Relaxed structures: AuIn2

In AuIn2, one Au atom in 8 was replaced by Y or Er. All runs used one cell of 24 atoms, in which the atoms and the lattice relaxed.

AuIn2 (Fm-3m), relaxed in r2SCAN+D3(BJ) (our DFT code):
{"group": "Fm-3m", "cell": {"a": 6.534}, "sites": [["Au", "4a", 0, 0, 0], ["In", "8c", 0.25, 0.25, 0.25]]}

AuIn2 (Fm-3m), relaxed in MS0 (VASP):
{"group": "Fm-3m", "cell": {"a": 6.519}, "sites": [["Au", "4a", 0, 0, 0], ["In", "8c", 0.25, 0.25, 0.25]]}

AuIn2 (Fm-3m), relaxed in AM05 (SIESTA):
{"group": "Fm-3m", "cell": {"a": 6.573}, "sites": [["Au", "4a", 0, 0, 0], ["In", "8c", 0.25, 0.25, 0.25]]}

Y substituting for Au in AuIn2 (Fm-3m), 1 in 8, relaxed in r2SCAN (our DFT code):
{"group": "Fm-3m", "cell": {"a": 13.353}, "sites": [["Au", "4b", 0, 0, 0.5], ["Au", "24d", 0, 0.25, 0.25], ["In", "32f", 0.1235, 0.1235, 0.3765], ["In", "32f", 0.134, 0.134, 0.134], ["Y", "4a", 0, 0, 0]]}

Y substituting for Au in AuIn2 (Fm-3m), 1 in 8, relaxed in PBEsol (our DFT code):
{"group": "Fm-3m", "cell": {"a": 13.264}, "sites": [["Au", "4b", 0, 0, 0.5], ["Au", "24d", 0, 0.25, 0.25], ["In", "32f", 0.1237, 0.1237, 0.3763], ["In", "32f", 0.1335, 0.1335, 0.1335], ["Y", "4a", 0, 0, 0]]}

Y substituting for Au in AuIn2 (Fm-3m), 1 in 8, relaxed in r2SCAN+D3(BJ) (our DFT code):
{"group": "Fm-3m", "cell": {"a": 13.267}, "sites": [["Au", "4b", 0, 0, 0.5], ["Au", "24d", 0, 0.25, 0.25], ["In", "32f", 0.1236, 0.1236, 0.3764], ["In", "32f", 0.1338, 0.1338, 0.1338], ["Y", "4a", 0, 0, 0]]}

Y substituting for Au in AuIn2 (Fm-3m), 1 in 8, relaxed in MS0 (VASP):
{"group": "Fm-3m", "cell": {"a": 13.236}, "sites": [["Au", "4b", 0, 0, 0.5], ["Au", "24d", 0, 0.25, 0.25], ["In", "32f", 0.1235, 0.1235, 0.3765], ["In", "32f", 0.1349, 0.1349, 0.1349], ["Y", "4a", 0, 0, 0]]}

Y substituting for Au in AuIn2 (Fm-3m), 1 in 8, relaxed in AM05 (SIESTA):
{"group": "Fm-3m", "cell": {"a": 13.321}, "sites": [["Au", "4b", 0, 0, 0.5], ["Au", "24d", 0, 0.25, 0.25], ["In", "32f", 0.1236, 0.1236, 0.3764], ["In", "32f", 0.1335, 0.1335, 0.1335], ["Y", "4a", 0, 0, 0]]}
